Relaxed structures: MoP

The crystal structure of MoP was changed from WC type to NiAs type, wurtzite, rocksalt or zinc blende. The composition was held, and the atoms and the lattice relaxed within each structure's symmetry.

MoP (P63/mmc), started as wurtzite, unstable to distortion according to a learned potential, relaxed in PBEsol (GPAW):
{"group": "P6_3/mmc", "cell": {"a": 4.053, "c": 4.866}, "sites": [["Mo", "2d", "1/3", "2/3", 0.75], ["P", "2c", "1/3", "2/3", 0.25]]}

MoP (Fm-3m), unstable to distortion according to a learned potential, relaxed in PBEsol (GPAW):
{"group": "Fm-3m", "cell": {"a": 4.905}, "sites": [["Mo", "4a", 0, 0, 0], ["P", "4b", 0, 0, 0.5]]}

MoP (F-43m), spin-polarized, unstable to distortion according to a learned potential, relaxed in PBEsol (GPAW):
{"group": "F-43m", "cell": {"a": 5.362}, "sites": [["Mo", "4a", 0, 0, 0], ["P", "4d", 0.25, 0.25, 0.75]]}
